Computed properties of ReCoNiAl (P4mm)

ReCoNiAl was built from FeCoNiAl (P4mm; itself made from CoFe by substitution) by replacing Fe by Re.

Method
Structure relaxed by PBEsol in the program VASP. Relaxed separately: the machine-learned potential SevenNet-l3i5.

Computing times, on virtual CPUs of a shared server
Method | k-points | One run
PBEsol (VASP) | 13×13×7 | 2.6 min on 1 CPU
SevenNet-l3i5 | n/a | under 1 s on 1 CPU
One run is the wall time to compute the 4-atom cell from scratch, at fixed geometry with those k-points, plus any analysis of its bands, orbitals and charges, which differs between methods.

The cell's proportions changed by 31% as it relaxed. The density of states is a broadened average over interpolated bands, and can be 20% or more from the value at the Fermi level itself. The properties listed below are for a state with no moment on Co or Ni. The Fermi velocity is from interpolated bands, which at times puts it 10 to 20% too low.

Structure
The crystal is tetragonal (P4mm). Its primitive cell in POSCAR format:
ReCoNiAl
1.0
2.6583 0 0
0 0 -2.6583
0 6.7226 0
Al Re Co Ni
1 1 1 1
Direct
0 0 0.4971
0 0 0.0058
0.5 0.5 0.2593
0.5 0.5 0.7377

Properties
Property | Method and value
Formation energy (eV/atom) | PBEsol gives −0.293, SevenNet-l3i5 gives −0.181
Volume per atom (Å³) | PBEsol gives 11.88, SevenNet-l3i5 gives 12.39
Bulk modulus (GPa) | SevenNet-l3i5 gives 272
Density of states at E_F (states/eV per atom) | PBEsol gives 0.78
Mean Fermi velocity (10⁵ m/s) | PBEsol gives 2.7

It has no band gap in PBEsol, and the states at the Fermi level are mainly Co d, Ni d and Re d.

Stability
At 0 K, SevenNet-l3i5 finds it unstable, with imaginary vibration in a supercell of 64 atoms (down to 73i cm⁻¹).